Relaxed structures: BaGe2P2

In BaGe2P2, one Ba atom in 8 (14-fold site) was replaced by Ca, Rb or Sr. All runs used one cell of 40 atoms, in which the atoms and the lattice relaxed.

BaGe2P2 (P42mc), relaxed in r2SCAN (our DFT code):
{"group": "P4_2mc", "cell": {"a": 7.661, "c": 8.538}, "sites": [["Ba", "2b", 0.5, 0.5, 0.4975], ["Ba", "2c", 0, 0.5, 0.5267], ["Ge", "4d", 0, 0.1679, 0.8665], ["Ge", "4d", 0, 0.3334, 0.1149], ["P", "8f", 0.2497, 0.2652, 0.2564]]}

BaGe2P2 (P42mc), relaxed in PBEsol (GPAW):
{"group": "P4_2mc", "cell": {"a": 7.606, "c": 8.482}, "sites": [["Ba", "2a", 0, 0, 0.4995], ["Ba", "2c", 0, 0.5, 0.0265], ["Ge", "4e", 0.1665, 0.5, 0.6145], ["Ge", "4e", 0.3317, 0.5, 0.3644], ["P", "8f", 0.2309, 0.2464, 0.7572]]}

BaGe2P2 (P42mc), relaxed in BLYP+D3(BJ) (our DFT code):
{"group": "P4_2mc", "cell": {"a": 7.632, "c": 8.524}, "sites": [["Ba", "2a", 0, 0, 0.4974], ["Ba", "2c", 0, 0.5, 0.0291], ["Ge", "4e", 0.1663, 0.5, 0.6145], ["Ge", "4e", 0.3316, 0.5, 0.3658], ["P", "8f", 0.2325, 0.2457, 0.7563]]}

BaGe2P2 (P42mc), relaxed in r2SCAN+D3(BJ) (our DFT code):
{"group": "P4_2mc", "cell": {"a": 7.614, "c": 8.487}, "sites": [["Ba", "2b", 0.5, 0.5, 0.4989], ["Ba", "2c", 0, 0.5, 0.5263], ["Ge", "4d", 0, 0.1679, 0.8661], ["Ge", "4d", 0, 0.3335, 0.1145], ["P", "8f", 0.2507, 0.2659, 0.2565]]}

BaGe2P2 (P42mc), relaxed in HSE06 (our DFT code):
{"group": "P4_2mc", "cell": {"a": 7.644, "c": 8.53}, "sites": [["Ba", "2b", 0.5, 0.5, 0.4972], ["Ba", "2c", 0, 0.5, 0.5264], ["Ge", "4d", 0, 0.1677, 0.8662], ["Ge", "4d", 0, 0.3332, 0.115], ["P", "8f", 0.2502, 0.2659, 0.2566]]}

BaGe2P2 (P42mc), relaxed in HSEsol (our DFT code):
{"group": "P4_2mc", "cell": {"a": 7.568, "c": 8.443}, "sites": [["Ba", "2a", 0, 0, 0.4994], ["Ba", "2c", 0, 0.5, 0.0258], ["Ge", "4e", 0.1666, 0.5, 0.6143], ["Ge", "4e", 0.3322, 0.5, 0.3656], ["P", "8f", 0.2328, 0.2486, 0.7569]]}

Ca substituting for Ba (14-fold site) in BaGe2P2 (P42mc), 1 in 8, relaxed in r2SCAN (our DFT code):
{"group": "Fmm2", "cell": {"a": 15.244, "b": 15.292, "c": 17.009}, "sites": [["Ba", "4a", 0, 0, 0.236], ["Ba", "8b", 0.25, 0.25, 0.4857], ["Ba", "8c", 0, 0.2483, 0.7505], ["Ba", "8c", 0, 0.2499, 0.5009], ["Ca", "4a", 0, 0, 0.7403], ["Ge", "8d", 0.0831, 0, 0.4431], ["Ge", "8d", 0.0832, 0, 0.9423], ["Ge", "8d", 0.1633, 0, 0.5685], ["Ge", "8d", 0.1684, 0, 0.0658], ["Ge", "16e", 0.2489, 0.1667, 0.6925], ["Ge", "16e", 0.2499, 0.0836, 0.8162], ["P", "16e", 0.1146, 0.1226, 0.8681], ["P", "16e", 0.1179, 0.1251, 0.3726], ["P", "16e", 0.1203, 0.1297, 0.6269], ["P", "16e", 0.1267, 0.1329, 0.12]]}

Ca substituting for Ba (14-fold site) in BaGe2P2 (P42mc), 1 in 8, relaxed in PBEsol (GPAW):
{"group": "Fmm2", "cell": {"a": 15.137, "b": 15.191, "c": 16.898}, "sites": [["Ba", "4a", 0, 0, 0.236], ["Ba", "8b", 0.25, 0.25, 0.4856], ["Ba", "8c", 0, 0.2486, 0.7497], ["Ba", "8c", 0, 0.2497, 0.9998], ["Ca", "4a", 0, 0, 0.742], ["Ge", "8d", 0.0831, 0, 0.4432], ["Ge", "8d", 0.0833, 0, 0.9429], ["Ge", "8d", 0.1629, 0, 0.5696], ["Ge", "8d", 0.1684, 0, 0.0671], ["Ge", "16e", 0.2487, 0.1668, 0.6925], ["Ge", "16e", 0.2498, 0.0838, 0.8171], ["P", "16e", 0.1125, 0.1243, 0.8676], ["P", "16e", 0.116, 0.1271, 0.3721], ["P", "16e", 0.1181, 0.1316, 0.6264], ["P", "16e", 0.1248, 0.1349, 0.1196]]}

Ca substituting for Ba (14-fold site) in BaGe2P2 (P42mc), 1 in 8, relaxed in BLYP+D3(BJ) (our DFT code):
{"group": "Fmm2", "cell": {"a": 15.182, "b": 15.227, "c": 16.979}, "sites": [["Ba", "4a", 0, 0, 0.2342], ["Ba", "8b", 0.25, 0.25, 0.4841], ["Ba", "8c", 0, 0.2484, 0.7509], ["Ba", "8c", 0, 0.2497, 0.5013], ["Ca", "4a", 0, 0, 0.7369], ["Ge", "8d", 0.0829, 0, 0.4433], ["Ge", "8d", 0.0831, 0, 0.9423], ["Ge", "8d", 0.1627, 0, 0.569], ["Ge", "8d", 0.1684, 0, 0.0659], ["Ge", "16e", 0.2486, 0.1668, 0.6926], ["Ge", "16e", 0.2497, 0.0839, 0.8166], ["P", "16e", 0.1133, 0.1249, 0.8681], ["P", "16e", 0.1169, 0.1274, 0.3726], ["P", "16e", 0.1171, 0.13, 0.6279], ["P", "16e", 0.1249, 0.1342, 0.1198]]}

Ca substituting for Ba (14-fold site) in BaGe2P2 (P42mc), 1 in 8, relaxed in r2SCAN+D3(BJ) (our DFT code):
{"group": "Fmm2", "cell": {"a": 15.152, "b": 15.202, "c": 16.905}, "sites": [["Ba", "4a", 0, 0, 0.2361], ["Ba", "8b", 0.25, 0.25, 0.4859], ["Ba", "8c", 0, 0.2486, 0.7499], ["Ba", "8c", 0, 0.25, 0.0002], ["Ca", "4a", 0, 0, 0.7402], ["Ge", "8d", 0.083, 0, 0.4433], ["Ge", "8d", 0.0832, 0, 0.9425], ["Ge", "8d", 0.1633, 0, 0.5687], ["Ge", "8d", 0.1684, 0, 0.0659], ["Ge", "16e", 0.2489, 0.1668, 0.6926], ["Ge", "16e", 0.2499, 0.0836, 0.8164], ["P", "16e", 0.1141, 0.1231, 0.8679], ["P", "16e", 0.1176, 0.1256, 0.3726], ["P", "16e", 0.1198, 0.13, 0.6269], ["P", "16e", 0.1262, 0.1332, 0.12]]}

Ca substituting for Ba (14-fold site) in BaGe2P2 (P42mc), 1 in 8, relaxed in HSE06 (our DFT code):
{"group": "Fmm2", "cell": {"a": 15.215, "b": 15.262, "c": 16.996}, "sites": [["Ba", "4a", 0, 0, 0.2361], ["Ba", "8b", 0.25, 0.25, 0.4858], ["Ba", "8c", 0, 0.248, 0.7507], ["Ba", "8c", 0, 0.25, 0.501], ["Ca", "4a", 0, 0, 0.7405], ["Ge", "8d", 0.0832, 0, 0.443], ["Ge", "8d", 0.0834, 0, 0.9424], ["Ge", "8d", 0.1635, 0, 0.5686], ["Ge", "8d", 0.1684, 0, 0.0661], ["Ge", "16e", 0.2489, 0.1666, 0.6924], ["Ge", "16e", 0.2498, 0.0835, 0.8164], ["P", "16e", 0.1143, 0.1229, 0.8681], ["P", "16e", 0.1176, 0.1254, 0.3724], ["P", "16e", 0.1202, 0.1302, 0.6265], ["P", "16e", 0.1264, 0.1333, 0.12]]}

Ca substituting for Ba (14-fold site) in BaGe2P2 (P42mc), 1 in 8, relaxed in HSEsol (our DFT code):
{"group": "Fmm2", "cell": {"a": 15.067, "b": 15.115, "c": 16.824}, "sites": [["Ba", "4a", 0, 0, 0.2365], ["Ba", "8b", 0.25, 0.25, 0.4862], ["Ba", "8c", 0, 0.2486, 0.7497], ["Ba", "8c", 0, 0.2499, 0.9999], ["Ca", "4a", 0, 0, 0.741], ["Ge", "8d", 0.0831, 0, 0.4433], ["Ge", "8d", 0.0833, 0, 0.9429], ["Ge", "8d", 0.1636, 0, 0.5688], ["Ge", "8d", 0.1683, 0, 0.0665], ["Ge", "16e", 0.2489, 0.1668, 0.6927], ["Ge", "16e", 0.2498, 0.0836, 0.8167], ["P", "16e", 0.1136, 0.1234, 0.8679], ["P", "16e", 0.1169, 0.126, 0.3723], ["P", "16e", 0.1197, 0.1309, 0.6263], ["P", "16e", 0.1257, 0.1339, 0.12]]}

Rb substituting for Ba (14-fold site) in BaGe2P2 (P42mc), 1 in 8, relaxed in r2SCAN (our DFT code):
{"group": "Fmm2", "cell": {"a": 15.232, "b": 15.373, "c": 17.174}, "sites": [["Ba", "4a", 0, 0, 0.262], ["Ba", "8b", 0.25, 0.25, 0.013], ["Ba", "8d", 0.2424, 0, 0.7495], ["Ba", "8d", 0.2498, 0, 0.4991], ["Ge", "8c", 0, 0.0831, 0.5573], ["Ge", "8c", 0, 0.0836, 0.0581], ["Ge", "8c", 0, 0.1646, 0.4335], ["Ge", "8c", 0, 0.168, 0.9348], ["Ge", "16e", 0.0842, 0.2495, 0.6827], ["Ge", "16e", 0.1664, 0.2498, 0.3073], ["P", "16e", 0.1254, 0.1169, 0.1296], ["P", "16e", 0.1267, 0.1197, 0.6245], ["P", "16e", 0.1327, 0.1242, 0.3764], ["P", "16e", 0.1344, 0.1285, 0.8816], ["Rb", "4a", 0, 0, 0.7641]]}

Rb substituting for Ba (14-fold site) in BaGe2P2 (P42mc), 1 in 8, relaxed in PBEsol (GPAW):
{"group": "Fmm2", "cell": {"a": 15.116, "b": 15.258, "c": 17.07}, "sites": [["Ba", "4a", 0, 0, 0.262], ["Ba", "8b", 0.25, 0.25, 0.0128], ["Ba", "8d", 0.2426, 0, 0.7504], ["Ba", "8d", 0.2499, 0, 0.4999], ["Ge", "8c", 0, 0.083, 0.5571], ["Ge", "8c", 0, 0.0835, 0.0579], ["Ge", "8c", 0, 0.164, 0.4324], ["Ge", "8c", 0, 0.168, 0.9339], ["Ge", "16e", 0.0845, 0.2497, 0.6816], ["Ge", "16e", 0.1664, 0.2497, 0.307], ["P", "16e", 0.1275, 0.1146, 0.1301], ["P", "16e", 0.129, 0.1179, 0.6247], ["P", "16e", 0.1348, 0.122, 0.3767], ["P", "16e", 0.1367, 0.1269, 0.8823], ["Rb", "4a", 0, 0, 0.7645]]}

Rb substituting for Ba (14-fold site) in BaGe2P2 (P42mc), 1 in 8, relaxed in BLYP+D3(BJ) (our DFT code):
{"group": "Fmm2", "cell": {"a": 15.18, "b": 15.305, "c": 17.154}, "sites": [["Ba", "4a", 0, 0, 0.2628], ["Ba", "8b", 0.25, 0.25, 0.0138], ["Ba", "8d", 0.2424, 0, 0.7495], ["Ba", "8d", 0.2498, 0, 0.4989], ["Ge", "8c", 0, 0.0829, 0.5573], ["Ge", "8c", 0, 0.0834, 0.0578], ["Ge", "8c", 0, 0.1642, 0.4332], ["Ge", "8c", 0, 0.1677, 0.9344], ["Ge", "16e", 0.0845, 0.2494, 0.6824], ["Ge", "16e", 0.1665, 0.2498, 0.3071], ["P", "16e", 0.1277, 0.1156, 0.1297], ["P", "16e", 0.1291, 0.1184, 0.6246], ["P", "16e", 0.1337, 0.1216, 0.3763], ["P", "16e", 0.1358, 0.1263, 0.8817], ["Rb", "4a", 0, 0, 0.765]]}

Rb substituting for Ba (14-fold site) in BaGe2P2 (P42mc), 1 in 8, relaxed in r2SCAN+D3(BJ) (our DFT code):
{"group": "Fmm2", "cell": {"a": 15.141, "b": 15.273, "c": 17.073}, "sites": [["Ba", "4a", 0, 0, 0.262], ["Ba", "8b", 0.25, 0.25, 0.0128], ["Ba", "8d", 0.2425, 0, 0.7502], ["Ba", "8d", 0.2498, 0, 0.4998], ["Ge", "8c", 0, 0.083, 0.5571], ["Ge", "8c", 0, 0.0835, 0.0579], ["Ge", "8c", 0, 0.1646, 0.4333], ["Ge", "8c", 0, 0.1679, 0.9346], ["Ge", "16e", 0.0842, 0.2494, 0.6825], ["Ge", "16e", 0.1665, 0.2499, 0.3071], ["P", "16e", 0.126, 0.1165, 0.1296], ["P", "16e", 0.1272, 0.1192, 0.6246], ["P", "16e", 0.1331, 0.1237, 0.3765], ["P", "16e", 0.1348, 0.1278, 0.8816], ["Rb", "4a", 0, 0, 0.7639]]}

Rb substituting for Ba (14-fold site) in BaGe2P2 (P42mc), 1 in 8, relaxed in HSE06 (our DFT code):
{"group": "Fmm2", "cell": {"a": 15.211, "b": 15.333, "c": 17.15}, "sites": [["Ba", "4a", 0, 0, 0.2623], ["Ba", "8b", 0.25, 0.25, 0.0126], ["Ba", "8d", 0.2426, 0, 0.7494], ["Ba", "8d", 0.2499, 0, 0.999], ["Ge", "8c", 0, 0.083, 0.5571], ["Ge", "8c", 0, 0.0838, 0.0583], ["Ge", "8c", 0, 0.1647, 0.4332], ["Ge", "8c", 0, 0.168, 0.9344], ["Ge", "16e", 0.0841, 0.2493, 0.6824], ["Ge", "16e", 0.1663, 0.2498, 0.3076], ["P", "16e", 0.1256, 0.1164, 0.1298], ["P", "16e", 0.127, 0.1193, 0.6242], ["P", "16e", 0.133, 0.1238, 0.3764], ["P", "16e", 0.135, 0.1283, 0.882], ["Rb", "4a", 0, 0, 0.7649]]}

Sr substituting for Ba (14-fold site) in BaGe2P2 (P42mc), 1 in 8, relaxed in r2SCAN (our DFT code):
{"group": "Fmm2", "cell": {"a": 15.28, "b": 15.312, "c": 17.033}, "sites": [["Ba", "4a", 0, 0, 0.2363], ["Ba", "8b", 0.25, 0.25, 0.4863], ["Ba", "8c", 0, 0.2494, 0.7508], ["Ba", "8c", 0, 0.25, 0.0009], ["Ge", "8d", 0.0832, 0, 0.4429], ["Ge", "8d", 0.0833, 0, 0.9424], ["Ge", "8d", 0.1645, 0, 0.5678], ["Ge", "8d", 0.1674, 0, 0.0662], ["Ge", "16e", 0.2495, 0.1667, 0.6925], ["Ge", "16e", 0.25, 0.0838, 0.8165], ["P", "16e", 0.1159, 0.1237, 0.8697], ["P", "16e", 0.1177, 0.1249, 0.3723], ["P", "16e", 0.1225, 0.1311, 0.6246], ["P", "16e", 0.126, 0.1327, 0.1207], ["Sr", "4a", 0, 0, 0.7382]]}

Sr substituting for Ba (14-fold site) in BaGe2P2 (P42mc), 1 in 8, relaxed in PBEsol (GPAW):
{"group": "Fmm2", "cell": {"a": 15.172, "b": 15.205, "c": 16.923}, "sites": [["Ba", "4a", 0, 0, 0.2364], ["Ba", "8b", 0.25, 0.25, 0.4863], ["Ba", "8c", 0, 0.2495, 0.7499], ["Ba", "8c", 0, 0.2497, 0.9999], ["Ge", "8d", 0.0832, 0, 0.4431], ["Ge", "8d", 0.0833, 0, 0.9428], ["Ge", "8d", 0.1642, 0, 0.5689], ["Ge", "8d", 0.1672, 0, 0.0674], ["Ge", "16e", 0.2493, 0.1668, 0.6927], ["Ge", "16e", 0.2499, 0.084, 0.8175], ["P", "16e", 0.1138, 0.1255, 0.8693], ["P", "16e", 0.1158, 0.1269, 0.3719], ["P", "16e", 0.1204, 0.133, 0.6242], ["P", "16e", 0.1241, 0.1347, 0.1204], ["Sr", "4a", 0, 0, 0.7387]]}

Sr substituting for Ba (14-fold site) in BaGe2P2 (P42mc), 1 in 8, relaxed in BLYP+D3(BJ) (our DFT code):
{"group": "Fmm2", "cell": {"a": 15.22, "b": 15.25, "c": 17.003}, "sites": [["Ba", "4a", 0, 0, 0.2348], ["Ba", "8b", 0.25, 0.25, 0.4848], ["Ba", "8c", 0, 0.2494, 0.751], ["Ba", "8c", 0, 0.2499, 0.5011], ["Ge", "8d", 0.083, 0, 0.4431], ["Ge", "8d", 0.0831, 0, 0.9425], ["Ge", "8d", 0.1639, 0, 0.5683], ["Ge", "8d", 0.1673, 0, 0.0664], ["Ge", "16e", 0.2493, 0.1669, 0.6927], ["Ge", "16e", 0.2499, 0.084, 0.8168], ["P", "16e", 0.1146, 0.1258, 0.8696], ["P", "16e", 0.1166, 0.1272, 0.3724], ["P", "16e", 0.1198, 0.1319, 0.6251], ["P", "16e", 0.1239, 0.1339, 0.1207], ["Sr", "4a", 0, 0, 0.7368]]}

Sr substituting for Ba (14-fold site) in BaGe2P2 (P42mc), 1 in 8, relaxed in r2SCAN+D3(BJ) (our DFT code):
{"group": "Fmm2", "cell": {"a": 15.188, "b": 15.219, "c": 16.931}, "sites": [["Ba", "4a", 0, 0, 0.2365], ["Ba", "8b", 0.25, 0.25, 0.4864], ["Ba", "8c", 0, 0.2496, 0.7502], ["Ba", "8c", 0, 0.2499, 0.0003], ["Ge", "8d", 0.0831, 0, 0.4432], ["Ge", "8d", 0.0832, 0, 0.9426], ["Ge", "8d", 0.1645, 0, 0.568], ["Ge", "8d", 0.1674, 0, 0.0664], ["Ge", "16e", 0.2495, 0.1668, 0.6927], ["Ge", "16e", 0.25, 0.0838, 0.8167], ["P", "16e", 0.1155, 0.1241, 0.8696], ["P", "16e", 0.1173, 0.1255, 0.3723], ["P", "16e", 0.122, 0.1314, 0.6246], ["P", "16e", 0.1255, 0.1331, 0.1208], ["Sr", "4a", 0, 0, 0.7383]]}

Sr substituting for Ba (14-fold site) in BaGe2P2 (P42mc), 1 in 8, relaxed in HSE06 (our DFT code):
{"group": "Fmm2", "cell": {"a": 15.249, "b": 15.278, "c": 17.021}, "sites": [["Ba", "4a", 0, 0, 0.2364], ["Ba", "8b", 0.25, 0.25, 0.4863], ["Ba", "8c", 0, 0.2492, 0.751], ["Ba", "8c", 0, 0.25, 0.0011], ["Ge", "8d", 0.0833, 0, 0.4428], ["Ge", "8d", 0.0834, 0, 0.9424], ["Ge", "8d", 0.1647, 0, 0.5679], ["Ge", "8d", 0.1674, 0, 0.0664], ["Ge", "16e", 0.2494, 0.1666, 0.6925], ["Ge", "16e", 0.2499, 0.0837, 0.8167], ["P", "16e", 0.1155, 0.1239, 0.8697], ["P", "16e", 0.1173, 0.1252, 0.3722], ["P", "16e", 0.1224, 0.1315, 0.6243], ["P", "16e", 0.1257, 0.1331, 0.1208], ["Sr", "4a", 0, 0, 0.7383]]}

Sr substituting for Ba (14-fold site) in BaGe2P2 (P42mc), 1 in 8, relaxed in HSEsol (our DFT code):
{"group": "Fmm2", "cell": {"a": 15.1, "b": 15.129, "c": 16.846}, "sites": [["Ba", "4a", 0, 0, 0.2368], ["Ba", "8b", 0.25, 0.25, 0.4867], ["Ba", "8c", 0, 0.2495, 0.75], ["Ba", "8c", 0, 0.2499, 0], ["Ge", "8d", 0.0832, 0, 0.4432], ["Ge", "8d", 0.0833, 0, 0.9428], ["Ge", "8d", 0.1647, 0, 0.5682], ["Ge", "8d", 0.1673, 0, 0.0668], ["Ge", "16e", 0.2495, 0.1668, 0.6928], ["Ge", "16e", 0.2499, 0.0837, 0.817], ["P", "16e", 0.1149, 0.1244, 0.8695], ["P", "16e", 0.1167, 0.1258, 0.3721], ["P", "16e", 0.1219, 0.1322, 0.6242], ["P", "16e", 0.1251, 0.1337, 0.1207], ["Sr", "4a", 0, 0, 0.7384]]}
